Relaxed structures: CaPtGe

Hydrostatic pressure was applied to CaPtGe. The atoms and the lattice relaxed at each pressure.

CaPtGe (Imm2), relaxed in r2SCAN+SOC:
{"group": "Imm2", "cell": {"a": 4.328, "b": 7.331, "c": 7.461}, "sites": [["Ca", "2a", 0, 0, 0.9994], ["Ca", "2b", 0, 0.5, 0.9018], ["Ge", "4d", 0, 0.3117, 0.2857], ["Pt", "4d", 0, 0.2067, 0.6126]]}

CaPtGe (Imm2), relaxed in HSEsol:
{"group": "Imm2", "cell": {"a": 4.319, "b": 7.233, "c": 7.394}, "sites": [["Ca", "2a", 0, 0, 0.0013], ["Ca", "2b", 0, 0.5, 0.8998], ["Ge", "4d", 0, 0.3147, 0.2856], ["Pt", "4d", 0, 0.2058, 0.6128]]}

CaPtGe (Imm2), relaxed in HSE06:
{"group": "Imm2", "cell": {"a": 4.354, "b": 7.317, "c": 7.468}, "sites": [["Ca", "2a", 0, 0, 0.0007], ["Ca", "2b", 0, 0.5, 0.9009], ["Ge", "4d", 0, 0.3144, 0.2853], ["Pt", "4d", 0, 0.2073, 0.6128]]}

CaPtGe (Imm2), at 1.5 GPa, relaxed in r2SCAN:
{"group": "Imm2", "cell": {"a": 4.322, "b": 7.26, "c": 7.445}, "sites": [["Ca", "2a", 0, 0, 0.0002], ["Ca", "2b", 0, 0.5, 0.9011], ["Ge", "4d", 0, 0.3127, 0.2856], ["Pt", "4d", 0, 0.2074, 0.6127]]}

CaPtGe (Imm2), at 1.5 GPa, relaxed in PBEsol:
{"group": "Imm2", "cell": {"a": 4.308, "b": 7.186, "c": 7.387}, "sites": [["Ca", "2a", 0, 0, 0.001], ["Ca", "2b", 0, 0.5, 0.8989], ["Ge", "4d", 0, 0.3126, 0.2863], ["Pt", "4d", 0, 0.2038, 0.6127]]}

CaPtGe (Imm2), at 1.5 GPa, relaxed in HSEsol:
{"group": "Imm2", "cell": {"a": 4.307, "b": 7.179, "c": 7.362}, "sites": [["Ca", "2a", 0, 0, 0.0019], ["Ca", "2b", 0, 0.5, 0.899], ["Ge", "4d", 0, 0.3148, 0.2858], ["Pt", "4d", 0, 0.2053, 0.6127]]}

CaPtGe (Imm2), at 1.5 GPa, relaxed in HSE06:
{"group": "Imm2", "cell": {"a": 4.34, "b": 7.257, "c": 7.436}, "sites": [["Ca", "2a", 0, 0, 0.0014], ["Ca", "2b", 0, 0.5, 0.9001], ["Ge", "4d", 0, 0.3146, 0.2855], ["Pt", "4d", 0, 0.2068, 0.6127]]}

CaPtGe (Imm2), at 3 GPa, relaxed in r2SCAN:
{"group": "Imm2", "cell": {"a": 4.31, "b": 7.207, "c": 7.416}, "sites": [["Ca", "2a", 0, 0, 0.0009], ["Ca", "2b", 0, 0.5, 0.9003], ["Ge", "4d", 0, 0.313, 0.2858], ["Pt", "4d", 0, 0.207, 0.6126]]}

CaPtGe (Imm2), at 3 GPa, relaxed in PBEsol:
{"group": "Imm2", "cell": {"a": 4.293, "b": 7.137, "c": 7.36}, "sites": [["Ca", "2a", 0, 0, 0.0014], ["Ca", "2b", 0, 0.5, 0.8985], ["Ge", "4d", 0, 0.3127, 0.2863], ["Pt", "4d", 0, 0.204, 0.6127]]}

CaPtGe (Imm2), at 3 GPa, relaxed in HSEsol:
{"group": "Imm2", "cell": {"a": 4.294, "b": 7.129, "c": 7.336}, "sites": [["Ca", "2a", 0, 0, 0.0024], ["Ca", "2b", 0, 0.5, 0.8984], ["Ge", "4d", 0, 0.315, 0.2859], ["Pt", "4d", 0, 0.205, 0.6127]]}

CaPtGe (Imm2), at 3 GPa, relaxed in HSE06:
{"group": "Imm2", "cell": {"a": 4.325, "b": 7.204, "c": 7.406}, "sites": [["Ca", "2a", 0, 0, 0.002], ["Ca", "2b", 0, 0.5, 0.8994], ["Ge", "4d", 0, 0.3148, 0.2856], ["Pt", "4d", 0, 0.2065, 0.6127]]}

CaPtGe (Imm2), at 4.5 GPa, relaxed in r2SCAN:
{"group": "Imm2", "cell": {"a": 4.297, "b": 7.156, "c": 7.389}, "sites": [["Ca", "2a", 0, 0, 0.0014], ["Ca", "2b", 0, 0.5, 0.8997], ["Ge", "4d", 0, 0.3132, 0.2859], ["Pt", "4d", 0, 0.2068, 0.6125]]}

CaPtGe (Imm2), at 4.5 GPa, relaxed in PBEsol:
{"group": "Imm2", "cell": {"a": 4.281, "b": 7.088, "c": 7.335}, "sites": [["Ca", "2a", 0, 0, 0.0019], ["Ca", "2b", 0, 0.5, 0.8979], ["Ge", "4d", 0, 0.3129, 0.2864], ["Pt", "4d", 0, 0.2038, 0.6126]]}

CaPtGe (Imm2), at 4.5 GPa, relaxed in r2SCAN+SOC:
{"group": "Imm2", "cell": {"a": 4.288, "b": 7.165, "c": 7.377}, "sites": [["Ca", "2a", 0, 0, 0.0015], ["Ca", "2b", 0, 0.5, 0.8994], ["Ge", "4d", 0, 0.3128, 0.2862], ["Pt", "4d", 0, 0.2055, 0.6124]]}

CaPtGe (Imm2), at 4.5 GPa, relaxed in HSEsol:
{"group": "Imm2", "cell": {"a": 4.281, "b": 7.085, "c": 7.311}, "sites": [["Ca", "2a", 0, 0, 0.0028], ["Ca", "2b", 0, 0.5, 0.898], ["Ge", "4d", 0, 0.315, 0.2859], ["Pt", "4d", 0, 0.205, 0.6126]]}

CaPtGe (Imm2), at 4.5 GPa, relaxed in HSE06:
{"group": "Imm2", "cell": {"a": 4.312, "b": 7.155, "c": 7.378}, "sites": [["Ca", "2a", 0, 0, 0.0024], ["Ca", "2b", 0, 0.5, 0.8988], ["Ge", "4d", 0, 0.3149, 0.2857], ["Pt", "4d", 0, 0.2062, 0.6126]]}
